Relaxed structures: YSc6InN8

Hydrostatic pressure was applied to YSc6InN8. The atoms and the lattice relaxed at each pressure.

YSc6InN8 (C2/m), at 3 GPa, relaxed in PBE (Quantum ESPRESSO):
{"group": "C2/m", "cell": {"a": 10.224, "b": 4.581, "c": 9.102, "beta": 116.45}, "sites": [["In", "2a", 0, 0, 0], ["N", "2b", 0, 0.5, 0], ["N", "2d", 0, 0.5, 0.5], ["N", "4i", 0.0016, 0, 0.2488], ["N", "4i", 0.2394, 0.5, 0.8716], ["N", "4i", 0.2418, 0.5, 0.3688], ["Sc", "4i", 0.0007, 0.5, 0.2473], ["Sc", "4i", 0.2484, 0.5, 0.1219], ["Sc", "4i", 0.2492, 0, 0.3718], ["Y", "2c", 0, 0, 0.5]]}

YSc6InN8 (C2/m), at 6 GPa, relaxed in PBE (Quantum ESPRESSO):
{"group": "C2/m", "cell": {"a": 10.173, "b": 4.558, "c": 9.059, "beta": 116.46}, "sites": [["In", "2a", 0, 0, 0], ["N", "2b", 0, 0.5, 0], ["N", "2d", 0, 0.5, 0.5], ["N", "4i", 0.0015, 0, 0.2488], ["N", "4i", 0.2395, 0.5, 0.8715], ["N", "4i", 0.2418, 0.5, 0.3689], ["Sc", "4i", 0.0006, 0.5, 0.2473], ["Sc", "4i", 0.2484, 0.5, 0.122], ["Sc", "4i", 0.2492, 0, 0.372], ["Y", "2c", 0, 0, 0.5]]}

YSc6InN8 (C2/m), at 9 GPa, relaxed in PBE (Quantum ESPRESSO):
{"group": "C2/m", "cell": {"a": 10.126, "b": 4.536, "c": 9.02, "beta": 116.46}, "sites": [["In", "2a", 0, 0, 0], ["N", "2b", 0, 0.5, 0], ["N", "2d", 0, 0.5, 0.5], ["N", "4i", 0.0013, 0, 0.2487], ["N", "4i", 0.2397, 0.5, 0.8715], ["N", "4i", 0.2417, 0.5, 0.369], ["Sc", "4i", 0.0004, 0.5, 0.2473], ["Sc", "4i", 0.2484, 0.5, 0.1221], ["Sc", "4i", 0.2491, 0, 0.3721], ["Y", "2c", 0, 0, 0.5]]}

YSc6InN8 (C2/m), at 12 GPa, relaxed in PBE (Quantum ESPRESSO):
{"group": "C2/m", "cell": {"a": 10.082, "b": 4.516, "c": 8.982, "beta": 116.47}, "sites": [["In", "2a", 0, 0, 0], ["N", "2b", 0, 0.5, 0], ["N", "2d", 0, 0.5, 0.5], ["N", "4i", 0.0012, 0, 0.2487], ["N", "4i", 0.2398, 0.5, 0.8715], ["N", "4i", 0.2416, 0.5, 0.3691], ["Sc", "4i", 0.0003, 0.5, 0.2474], ["Sc", "4i", 0.2484, 0.5, 0.1222], ["Sc", "4i", 0.2491, 0, 0.3721], ["Y", "2c", 0, 0, 0.5]]}
